Relaxed structures: YB6

Films of YB6 with (111) faces were cut to different thicknesses. Each has the bulk's composition, and bare surfaces. The in-plane lattice was held at the bulk's, and all atoms relaxed.

YB6 (Pm-3m), relaxed in PBE (VASP):
{"group": "Pm-3m", "cell": {"a": 4.098}, "sites": [["B", "6f", 0.1988, 0.5, 0.5], ["Y", "1a", 0, 0, 0]]}

The (111) surface of YB6 (Pm-3m), 4.7 Å film, relaxed in PBE (VASP):
14
Lattice="5.7953 0 0 -2.8976 5.0188 0 0 0 16.3069" pbc="T T F"
B 2.086 1.204 6.582
B 3.709 1.204 6.582
B 2.898 2.61 6.582
Y 0 3.346 7.119
B 0.873 0.504 7.422
B 4.922 0.504 7.422
B 2.898 4.011 7.422
B 0 1.008 8.885
B -2.025 4.515 8.885
B 2.025 4.515 8.885
Y 2.898 1.673 9.188
B 0 2.409 9.725
B -0.812 3.815 9.725
B 0.812 3.815 9.725

The (111) surface of YB6 (Pm-3m), 7.1 Å film, relaxed in PBE (VASP):
21
Lattice="5.7953 0 0 -2.8976 5.0188 0 0 0 18.6729" pbc="T T F"
B 2.09 1.207 6.598
B 3.705 1.207 6.598
B 2.898 2.606 6.598
Y 0 3.346 7.254
B 0.867 0.501 7.388
B 4.928 0.501 7.388
B 2.898 4.017 7.388
B 0 1.013 8.84
B -2.02 4.512 8.84
B 2.02 4.512 8.84
Y 2.898 1.673 9.336
B 0 2.332 9.833
B -0.878 3.853 9.833
B 0.878 3.853 9.833
B -0.867 2.845 11.285
B 0.867 2.845 11.285
B 0 4.348 11.285
Y 0 0 11.419
B 2.898 0.74 12.075
B 2.09 2.139 12.075
B 3.705 2.139 12.075

The (111) surface of YB6 (Pm-3m), 9.5 Å film, relaxed in PBE (VASP):
28
Lattice="5.7953 0 0 -2.8976 5.0188 0 0 0 21.0388" pbc="T T F"
B 2.092 1.208 6.624
B 3.703 1.208 6.624
B 2.898 2.603 6.624
Y 0 3.346 7.257
B 0.864 0.499 7.389
B 4.932 0.499 7.389
B 2.898 4.022 7.389
B 0 1.006 8.843
B -2.026 4.516 8.843
B 2.026 4.516 8.843
Y 2.898 1.673 9.437
B 0 2.331 9.808
B -0.879 3.853 9.808
B 0.879 3.853 9.808
B -0.879 2.839 11.231
B 0.879 2.839 11.231
B 0 4.36 11.231
Y 0 0 11.602
B 2.898 0.667 12.196
B 2.026 2.176 12.196
B 3.769 2.176 12.196
B 2.034 1.174 13.65
B 3.761 1.174 13.65
B 2.898 2.67 13.65
Y 0 3.346 13.782
B 0.805 0.465 14.414
B 4.99 0.465 14.414
B 2.898 4.089 14.414

The (111) surface of YB6 (Pm-3m), 11.8 Å film, relaxed in PBE (VASP):
35
Lattice="5.7953 0 0 -2.8976 5.0188 0 0 0 23.4047" pbc="T T F"
B 2.092 1.208 6.621
B 3.703 1.208 6.621
B 2.898 2.603 6.621
Y 0 3.346 7.239
B 0.865 0.499 7.394
B 4.931 0.499 7.394
B 2.898 4.02 7.394
B 0 1.007 8.845
B -2.026 4.516 8.845
B 2.026 4.516 8.845
Y 2.898 1.673 9.402
B 0 2.331 9.808
B -0.879 3.853 9.808
B 0.879 3.853 9.808
B -0.872 2.842 11.232
B 0.872 2.842 11.232
B 0 4.353 11.232
Y 0 0 11.702
B 2.898 0.666 12.173
B 2.026 2.176 12.173
B 3.77 2.176 12.173
B 2.019 1.166 13.596
B 3.776 1.166 13.596
B 2.898 2.687 13.596
Y 0 3.346 14.003
B 0.872 0.503 14.56
B 4.924 0.503 14.56
B 2.898 4.012 14.56
B 0 0.999 16.011
B -2.033 4.52 16.011
B 2.033 4.52 16.011
Y 2.898 1.673 16.166
B 0 2.415 16.784
B -0.806 3.811 16.784
B 0.806 3.811 16.784
